Tetragonal Fe4Ru8MgInGa2 from first principles

Fe4Ru8MgInGa2 was derived from Fe2Rh4InGa (P4/mmm) by replacing Rh by Ru, then replacing 50% of the In by Mg in an ordered pattern.

How was it computed?
VASP relaxed the cell in PBEsol, with PBE PAW potentials (Mg, Fe, Ga_d, Ru_pv, In_d), a 450 eV cutoff, Gaussian smearing of 0.1 eV. A copy was also relaxed with the machine-learned potential MACE-MPA-0.

Computing times, on virtual CPUs of a shared Intel Xeon server
Method | k-points | One run
PBEsol (VASP) | 6×6×6 | not given
r2SCAN (VASP) | 6×6×6 | not given
TM (VASP) | 6×6×6 | not given
MACE-MPA-0 | n/a | under 1 s on 1 CPU
PBEsol+DMFT (w2dynamics) | 6×6×6 | 16 min on 16 CPUs
One run is the wall time to compute the 16-atom cell from scratch, at fixed geometry with those k-points, plus any analysis of its bands, orbitals and charges, which differs between methods. DMFT's k-points and times are for primitive cells, which can have fewer atoms, and one run covers its bands and all the iterations of its loop.

Bulk Fe4Ru8MgInGa2 was computed with parallel spins. At its relaxed geometry under PBEsol, one antiparallel start ends about 40 meV per magnetic atom higher, and no other order was tried.

Where are the atoms?
The crystal is tetragonal (I4/mmm). Its primitive cell in POSCAR format:
Fe4Ru8MgInGa2
1.0
-4.221 4.221 0
-4.221 -4.221 0
4.221 0 6.013
Fe Ga Ru Mg In
4 2 8 1 1
Direct
0.9989 0.9989 0.9979
0.5011 0.5011 0.0021
0.25 0.75 0.5
0.75 0.25 0.5
0 0.5 0
0.5 0 0
0.365 0.8739 0.2389
0.8739 0.365 0.2389
0.6261 0.135 0.7611
0.135 0.6261 0.7611
0.8739 0.8739 0.2389
0.365 0.365 0.2389
0.135 0.135 0.7611
0.6261 0.6261 0.7611
0.25 0.25 0.5
0.75 0.75 0.5

What is known of its stability?
At 0 K, MACE-MPA-0 finds no imaginary vibration in a supercell of 64 atoms. In PBEsol it is unstable against its elements.

What does the calculation predict?
Method | Formation energy (eV/atom) | Spin moment per atom (μB) | Volume per atom (Å³) | Bulk modulus (GPa)
PBEsol | 0.048 | 0.73 | 13.39 | n/a
MACE-MPA-0 | −0.006 | n/a | 14.03 | 200

It has no band gap in PBEsol, and the states at the Fermi level are mainly Ru d and Fe d. Dynamical mean-field theory (PBEsol+DMFT in w2dynamics; U = 6.6 eV and J = 0.82 eV on Fe d; U = 4.7 eV and J = 0.62 eV on Ru d) describes the paramagnet at 600 K. Such results depend on U and J. The paramagnet is a bad metal, in which d electrons of Fe scatter too strongly to form quasiparticles, so it has no mass enhancement. It has unscreened d moments of up to 2.6 μB.